Magnetic moments of Ag4CrO4 (Cmcm)

The starting structure is that of Li4TiO4 (Cmcm), with Ti replaced by Cr, and Li replaced by Ag.

VASP relaxed the atoms and the lattice in PBE+U, with PBE PAW potentials (O, Cr_pv, Ag), a 520 eV cutoff, Gaussian smearing of 0.05 eV, U = 3.7 eV on Cr d and 4×4×4 k-points along the computed cell's own vectors. r2SCAN was run once at that geometry, with no U, from the same starting spins. Its potential for Cr has the 3p shell in the core. The spins are collinear and spin–orbit coupling is left out, so no moment has an orbital part. An atom's moment is the part within a sphere round it, so the atoms' moments needn't add up to the cell's. In a test, such moments on V to Ni lay typically 0.2 to 0.4 μB from measured ordered moments. In a test, a search of spin orders like the one below ended with antiparallel spins for three in four known antiferromagnets, and with parallel ones for seven in eight ferromagnets.

Computing times, on virtual CPUs of a shared Intel Xeon server
Method | k-points | Work | Runs | Total CPU time
PBE+U (VASP) | 4×4×4 | 1 cell of 18 atoms, relaxed | 5 | 5 h
r2SCAN (VASP) | 4×4×4 | 1 cell of 18 atoms, fixed geometry | 1 | 57 min
A total includes any relaxation, mostly from another method's geometry, and further runs for band edges, spin states, other properties or references, whose cells and meshes can differ.

A machine-learned potential finds that the relaxed structure, once disturbed, distorts and gains about 46 meV per atom or more. In a metal, r2SCAN tends to overstate moments. The PBE+U formation energy is against the pure elements, each relaxed by the same method but with no U on Cr. It includes the fitted corrections of Wang et al. (2021) that the Materials Project uses: −0.687 eV for each O and −1.999 eV for each Cr. In a test on known compounds, such values lay typically 0.05 eV per atom from measured enthalpies, and over 0.18 in one case of ten. It doesn't show whether the crystal is stable against other compounds.

Property | Method and value
Net spin moment of the 18-atom cell | PBE+U gives 3.49 μB, r2SCAN gives 3.29 μB
Formation energy | PBE+U gives −0.740 eV/atom
Volume | PBE+U gives 14.95 Å³ per atom

In PBE+U the state given has parallel spins, and no gap or one of under 0.1 eV. Its spins started with sizes of 4 μB on Cr. The crystal was first relaxed from a start with parallel spins, and one other pattern of signs was then tried at that geometry. The first state is the one given. The other had antiparallel spins that cancel, and lay 65 meV per atom of Cr above it. An order that wasn't tried may lie lower. The relaxation kept the symmetry of the atoms and their starting spins. Any distortions of under 0.02 Å were then averaged out.

The crystal is orthorhombic, Cmcm (No. 63), with a = 9.694 Å, b = 8.448 Å, c = 6.572 Å. These and the sites are of the conventional cell, and the computed one has 18 atoms.

Element | Site | Position | Spin moment in PBE+U (μB) | Spin moment in r2SCAN (μB)
O | 8g | 0.1543, 0.4278, 1/4 | −0.07 | −0.05
O | 8f | 0, 0.1933, 0.0192 | −0.07 | −0.04
Cr | 4c | 0, 0.3103, 1/4 | 1.95 | 1.67
Ag | 8e | 0.1745, 0, 0 | −0.01 | 0.01
Ag | 8g | 0.3420, 0.2080, 1/4 | 0.00 | 0.01